Crystal record: RbCs2NbO4 (I-42m)

This crystal was modelled from RbK2NbO4 (I-42m) by replacing K by Cs.

How was it computed?
Structure relaxed by PBEsol in our DFT code. Also run on that structure: the hybrid HSE06 (our DFT code). Relaxed separately: the machine-learned potential SevenNet-0.

Computing times, on virtual CPUs of a shared Intel Xeon server
Method | k-points | One run
PBEsol (our DFT code) | 6×6×6 | 1.9 min on 1 CPU
r2SCAN (our DFT code) | 6×6×6 | 1.8 min on 1 CPU
DD-r2SCANH (VASP) | 3×3×3 | not given
HSE06 (our DFT code) | 3×3×3 | 1.9 min on 1 CPU
HSE06+BSE (VASP) | 5×5×5 | not given
SevenNet-0 | n/a | under 1 s on 1 CPU
One run is the wall time to compute the 8-atom cell from scratch, at fixed geometry with those k-points, plus any analysis of its bands, orbitals and charges, which differs between methods. One run of DD-r2SCANH (VASP) leaves out the run for its permittivity. The time of a method with +BSE in its name includes its semilocal bands and screening, but not the run whose gap it borrows.

A machine-learned potential finds that this structure, once disturbed, distorts and gains at least 22 meV per atom.

Where are the atoms?
data_RbCs2NbO4
_symmetry_space_group_name_H-M 'I-42m'
_symmetry_Int_Tables_number 121
_cell_length_a 5.905
_cell_length_b 5.905
_cell_length_c 11.836
_cell_angle_alpha 90
_cell_angle_beta 90
_cell_angle_gamma 90
loop_
_atom_site_label
_atom_site_fract_x
_atom_site_fract_y
_atom_site_fract_z
O1 0.318 0.318 0.0904
Cs1 0 0.5 0.25
Rb1 0 0 0
Nb1 0 0 0.5

Cs has 4 O at 2.87 Å; Rb has 4 O at 2.86 Å; Nb has 4 O at 1.86 Å.

What does the calculation predict?
Property | Method and value
Band gap (eV) | PBEsol gives 3.08, HSE06 gives 4.50
Formation energy (eV/atom) | PBEsol gives −2.172, SevenNet-0 gives −2.136
Volume per atom (Å³) | PBEsol gives 25.79, SevenNet-0 gives 27.58
Mean static permittivity | PBEsol gives 6.8
Bulk modulus (GPa) | PBEsol gives 29, SevenNet-0 gives 23
Harmonic-mean electron mass (m_e) | PBEsol gives 0.517

In PBEsol the gap is indirect; the valence edge is mainly O p. The hybrid DD-r2SCANH in the program VASP disagrees on the band gap, giving 6.42 eV. Excitons were added by the Bethe-Salpeter equation (HSE06+BSE, in VASP), on PBEsol bands moved rigidly to the gap of HSE06. In tests, such excitons' binding energies lay up to 35% above those of published calculations. The ions are held still. In a polar crystal their screening weakens the real binding, at times severalfold if it is well under 1 eV. The equation's k-mesh and limited bands can put its refractive index 5% off, or 10% near the absorption edge. HSE06's gap is often 1 to 3 eV too narrow in a wide-gap crystal, and about 1 eV in a thin film, which puts the excitons too low by as much, and an index up to 15% too high. In HSE06+BSE, the lowest direct exciton's binding energy is 0.77 eV and the mean refractive index at 589 nm is 1.79. The binding energy counts from the smallest direct gap, and that exciton is dark or weak.

What is known of its stability?
At 0 K, PBEsol finds no imaginary vibration at the zone centre, though SevenNet-0 finds a vibration that is very soft or unstable.